Relaxed structures: MnFe2

Biaxial strain was applied to MnFe2 in the (001) plane. Positive strain is tensile. Indices refer to the conventional cell of the ordered crystal (Fmmm). On the cubic axes of the simpler crystal in which Mn and Fe aren't told apart, (001) is of the type {110}. The atoms and the rest of the lattice relaxed, so that the only stress is the imposed one.

MnFe2 (Fmmm), -1.5% biaxial strain in the (001) plane, spin-polarized, relaxed in PBEsol (VASP):
{"group": "Fmmm", "cell": {"a": 2.719, "b": 3.853, "c": 12.017}, "sites": [["Fe", "8i", 0, 0, 0.1663], ["Mn", "4b", 0, 0, 0.5]]}

MnFe2 (Fmmm), -1.5% biaxial strain in the (001) plane, spin-polarized, relaxed in PBE (SIESTA):
{"group": "Fmmm", "cell": {"a": 2.759, "b": 3.935, "c": 12.236}, "sites": [["Fe", "8i", 0, 0, 0.1661], ["Mn", "4b", 0, 0, 0.5]]}

MnFe2 (Fmmm), -3% biaxial strain in the (001) plane, spin-polarized, relaxed in PBEsol (VASP):
{"group": "Fmmm", "cell": {"a": 2.678, "b": 3.794, "c": 12.139}, "sites": [["Fe", "8i", 0, 0, 0.1663], ["Mn", "4b", 0, 0, 0.5]]}

MnFe2 (Fmmm), -3% biaxial strain in the (001) plane, spin-polarized, relaxed in PBE (SIESTA):
{"group": "Fmmm", "cell": {"a": 2.717, "b": 3.875, "c": 12.343}, "sites": [["Fe", "8i", 0, 0, 0.1662], ["Mn", "4b", 0, 0, 0.5]]}

MnFe2 (Fmmm), -4.5% biaxial strain in the (001) plane, spin-polarized, relaxed in PBEsol (VASP):
{"group": "Fmmm", "cell": {"a": 2.636, "b": 3.735, "c": 12.264}, "sites": [["Fe", "8i", 0, 0, 0.1664], ["Mn", "4b", 0, 0, 0.5]]}

MnFe2 (Fmmm), -4.5% biaxial strain in the (001) plane, spin-polarized, relaxed in PBE (SIESTA):
{"group": "Fmmm", "cell": {"a": 2.675, "b": 3.815, "c": 12.475}, "sites": [["Fe", "8i", 0, 0, 0.1664], ["Mn", "4b", 0, 0, 0.5]]}

MnFe2 (Fmmm), -4.5% biaxial strain in the (001) plane, other dimensions held, spin-polarized, relaxed in PBEsol (VASP):
{"group": "Fmmm", "cell": {"a": 2.636, "b": 3.735, "c": 11.894}, "sites": [["Fe", "8i", 0, 0, 0.1665], ["Mn", "4b", 0, 0, 0.5]]}

MnFe2 (Fmmm), -4.5% biaxial strain in the (001) plane, other dimensions held, spin-polarized, relaxed in PBE (SIESTA):
{"group": "Fmmm", "cell": {"a": 2.675, "b": 3.815, "c": 12.095}, "sites": [["Fe", "8i", 0, 0, 0.1661], ["Mn", "4b", 0, 0, 0.5]]}
